Computed properties of Sr3FeIrO6 (R-3c)

This crystal was derived from Sr3CoIrO6 (R-3c; itself made from Sr3ZnIrO6 by substitution) by replacing Co by Fe.

We optimised the atoms and lattice with plane-wave PBEsol in VASP, keeping the symmetry. For comparison we relaxed it with the machine-learned potential CHGNet 0.3.0.

Computing times, on virtual CPUs of a shared server
Method | k-points | One run
PBEsol (VASP) | 5×5×5 | 2.9 min on 16 CPUs
CHGNet 0.3.0 | n/a | under 1 s on 1 CPU
One run is the wall time to compute the 22-atom cell from scratch, at fixed geometry with those k-points, plus any analysis of its bands, orbitals and charges, which differs between methods.

Spin-orbit coupling is left out of the properties listed below, though the crystal holds Ir. Bulk Sr3FeIrO6 was computed with parallel spins. At its relaxed geometry under PBEsol, one antiparallel start ends within 15 meV per magnetic atom, so the true order is left open.

data_Sr3FeIrO6
_symmetry_space_group_name_H-M 'R-3c'
_symmetry_Int_Tables_number 167
_cell_length_a 9.549
_cell_length_b 9.549
_cell_length_c 11.041
_cell_angle_alpha 90
_cell_angle_beta 90
_cell_angle_gamma 120
loop_
_atom_site_label
_atom_site_fract_x
_atom_site_fract_y
_atom_site_fract_z
O1 0.1712 0.0191 0.1202
Fe1 0 0 0.25
Sr1 0 0.3682 0.25
Ir1 0 0 0

Sr has 8 O at 2.44 to 2.69 Å; Fe has 6 O at 2.11 Å; Ir has 6 O at 2.04 Å.

Property | Method and value
Band gap (eV) | PBEsol gives 0.19
Formation energy (eV/atom) | PBEsol gives −2.105
Spin moment per atom (μB) | PBEsol gives 0.45
Volume per atom (Å³) | PBEsol gives 13.21, CHGNet 0.3.0 gives 13.99

The PBEsol gap is so narrow that the bands may be crossed or inverted.

At 0 K, CHGNet 0.3.0 finds it unstable against strain.